Magnetic moments of Tm2LaCo4Si4 (Immm)

The starting structure is that of La3Pd4Si4 (Immm), with the La on one of its sites replaced by Tm, and Pd replaced by Co.

Method
VASP relaxed the atoms and the lattice in PBE, with PBE PAW potentials (Si, Co, La, Tm_3), a 520 eV cutoff, Gaussian smearing of 0.1 eV and 7×7×7 k-points along the computed cell's own vectors. The spins are collinear and spin–orbit coupling is left out, so no moment has an orbital part. An atom's moment is the part within a sphere round it, so the atoms' moments needn't add up to the cell's. In a test, a search of spin orders like the one below ended with antiparallel spins for three in four known antiferromagnets, and with parallel ones for seven in eight ferromagnets.

Computing times, on virtual CPUs of a shared server
Method | k-points | Work | Runs | Total CPU time
PBE (VASP) | 7×7×7 | 1 cell of 11 atoms, relaxed | 5 | 4.7 h
A total includes any relaxation, mostly from another method's geometry, and further runs for band edges, spin states, other properties or references, whose cells and meshes can differ.

The 4f electrons of Tm are frozen in the core, as in Tm³⁺, so no computed moment includes theirs. By Hund's rules the free ion has 7 μB, from spin and orbit together, and a crystal's field can lower that. The PBE formation energy is against the pure elements, each relaxed by the same method, and has no fitted corrections. In a test on known compounds, such values lay typically 0.05 eV per atom from measured enthalpies, and over 0.18 in one case of ten. It doesn't show whether the crystal is stable against other compounds.

Results
Property | Method and value
Net spin moment of the 11-atom cell, without the 4f electrons of Tm | PBE gives 0.01 μB
Formation energy | PBE gives −0.685 eV/atom
Volume | PBE gives 16.71 Å³ per atom

In PBE the state given has no atom with a moment of 0.1 μB or more, and no gap or one of under 0.1 eV. Its spins started with sizes of 2.5 μB on Co. The crystal was first relaxed from a start with parallel spins, and two other patterns of signs were then tried at that geometry. The first state is the one given. The nearest other had antiparallel spins that cancel, and lay within 1 meV per atom of Co of it, above or below. So small a difference leaves the true order open. The relaxation kept the symmetry of the atoms and their starting spins. Any distortions of under 0.02 Å were then averaged out.

Structure
The crystal is orthorhombic (Immm). Its 11-atom cell in extended XYZ format, in Å:
11
Lattice="-3.963 0 0 0 3.9968 0 1.9815 -1.9984 -11.6024" pbc="T T T"
Si -1.981 1.998 -6.982
Si -1.981 0 -10.329
Si 0 1.998 -1.274
Si 0 0 -4.621
Co -1.981 0 -5.788
Co 0 0 -2.35
Co -1.981 1.998 -9.252
Co 0 1.998 -5.814
La -1.981 0 0
Tm 0 0 -8.126
Tm -1.981 1.998 -3.477

Spin moments in μB, without the 4f electrons of Tm, in the same order of atoms:
PBE: 0.00 0.00 0.00 0.00 0.00 0.01 0.01 0.00 0.00 0.00 0.00